Ti3Rh6FeCo2 (C2/m)

This crystal was built from TiRh2Co (P4/mmm) by replacing 33.3% of the Co by Fe in an ordered pattern.

Method
The geometry is from PBEsol (420 eV cutoff) under symmetry constraints. Values from the machine-learned potential PET-OMat-S and r2SCAN follow a separate relaxation.

Computing times, on virtual CPUs of a shared AMD EPYC server
Method | k-points | One run
PBEsol | 7×7×5 | 1.8 min on 2 CPUs
r2SCAN | 7×7×5 | 2.1 min on 2 CPUs
PET-OMat-S | n/a | under 1 s on 1 CPU
PBEsol+DMFT (w2dynamics) | 8×8×6 | not given
One run is the wall time to compute the 12-atom cell from scratch, at fixed geometry with those k-points, plus any analysis of its bands, orbitals and charges, which differs between methods. DMFT's k-points and times are for primitive cells, which can have fewer atoms, and one run covers its bands and all the iterations of its loop.

Bulk Ti3Rh6FeCo2 was computed with parallel spins. At its relaxed geometry under PBEsol, the lower of two antiparallel starts ends about 55 meV per magnetic atom lower, so the moment, gap and stability given are not the ground state's.

Structure
data_Ti3Rh6FeCo2
_symmetry_space_group_name_H-M 'C2/m'
_symmetry_Int_Tables_number 12
_cell_length_a 8.994
_cell_length_b 5.361
_cell_length_c 6.47
_cell_angle_alpha 90
_cell_angle_beta 92.87
_cell_angle_gamma 90
loop_
_atom_site_label
_atom_site_fract_x
_atom_site_fract_y
_atom_site_fract_z
Ti1 0.1748 0 0.1569
Ti2 0 0.5 0.5
Fe1 0 0 0.5
Co1 0.6695 0 0.1673
Rh1 0.4208 0.2503 0.1681
Rh2 0.25 0.25 0.5

Properties
Method | Formation energy (eV/atom) | Spin moment per atom (μB) | Volume per atom (Å³) | Bulk modulus (GPa)
PBEsol | −0.505 | 0.21 | 12.98 | 238
PET-OMat-S | −0.496 | n/a | 13.46 | 143
r2SCAN | n/a | 0.73 | n/a | n/a

It has no band gap in PBEsol. The hybrid HSE06 in a DFT program has no result, as it relaxes the crystal to another structure. The hybrid HSE12s in a DFT program has no result, as its electronic state failed the program's own checks. Dynamical mean-field theory (PBEsol+DMFT in w2dynamics; U = 7.3 eV and J = 0.88 eV on Co d; U = 6.6 eV and J = 0.82 eV on Fe d; U = 4.5 eV and J = 0.67 eV on Rh d; U = 3.7 eV and J = 0.57 eV on Ti d) describes the paramagnet at 600 K. Such results depend on U and J. The paramagnet is a bad metal, in which d electrons of Fe scatter too strongly to form quasiparticles, so it has no mass enhancement. It has unscreened d moments of up to 2.1 μB.

Stability
At 0 K, PBEsol finds no imaginary vibration at the zone centre.